Relaxed structures: Fe5ZnO8

A uniaxial stress strained Fe5ZnO8 along [111]. Positive strain is tensile. The atoms and the rest of the lattice relaxed, so that the only stress is the imposed one.

Fe5ZnO8 (F-43m), spin-polarized, not the ground state, relaxed in PBEsol (VASP):
{"group": "F-43m", "cell": {"a": 8.072}, "sites": [["Fe", "4c", 0.25, 0.25, 0.25], ["Fe", "16e", 0.1245, 0.1245, 0.8755], ["O", "16e", 0.114, 0.114, 0.114], ["O", "16e", 0.1386, 0.1386, 0.6386], ["Zn", "4b", 0, 0, 0.5]]}

Fe5ZnO8 (F-43m), -0.5% uniaxial strain along [111], spin-polarized, not the ground state, relaxed in PBEsol (VASP):
{"group": "R3m", "cell": {"a": 5.719, "c": 13.911}, "sites": [["Fe", "3a", 0, 0, 0.2506], ["Fe", "3a", 0, 0, 0.8756], ["Fe", "9b", 0.1673, 0.3346, 0.7081], ["O", "3a", 0, 0, 0.114], ["O", "3a", 0, 0, 0.6386], ["O", "9b", 0.0292, 0.5146, 0.6288], ["O", "9b", 0.1848, 0.3696, 0.4537], ["Zn", "3a", 0, 0, 0.4995]]}

Fe5ZnO8 (F-43m), +0.5% uniaxial strain along [111], spin-polarized, not the ground state, relaxed in PBEsol (VASP):
{"group": "R3m", "cell": {"a": 5.696, "c": 14.051}, "sites": [["Fe", "3a", 0, 0, 0.1246], ["Fe", "3a", 0, 0, 0.7505], ["Fe", "9b", 0.0015, 0.5007, 0.6252], ["O", "3a", 0, 0, 0.3613], ["O", "3a", 0, 0, 0.886], ["O", "9b", 0.0365, 0.5183, 0.8794], ["O", "9b", 0.1814, 0.3629, 0.7048], ["Zn", "3a", 0, 0, 0.4995]]}

Fe5ZnO8 (F-43m), +1% uniaxial strain along [111], spin-polarized, not the ground state, relaxed in PBEsol (VASP):
{"group": "R3m", "cell": {"a": 5.683, "c": 14.121}, "sites": [["Fe", "3a", 0, 0, 0.1247], ["Fe", "3a", 0, 0, 0.7509], ["Fe", "9b", 0.0016, 0.5008, 0.6251], ["O", "3a", 0, 0, 0.3613], ["O", "3a", 0, 0, 0.8861], ["O", "9b", 0.0367, 0.5183, 0.8793], ["O", "9b", 0.1815, 0.3631, 0.7049], ["Zn", "3a", 0, 0, 0.4989]]}

Fe5ZnO8 (F-43m), +1% uniaxial strain along [111], other dimensions held, spin-polarized, not the ground state, relaxed in PBEsol (VASP):
{"group": "R3m", "cell": {"a": 5.708, "c": 14.121}, "sites": [["Fe", "3a", 0, 0, 0.2493], ["Fe", "3a", 0, 0, 0.8754], ["Fe", "9b", 0.1674, 0.3348, 0.7082], ["O", "3a", 0, 0, 0.1138], ["O", "3a", 0, 0, 0.6388], ["O", "9b", 0.03, 0.515, 0.6285], ["O", "9b", 0.1852, 0.3703, 0.4539], ["Zn", "3a", 0, 0, 0.5007]]}
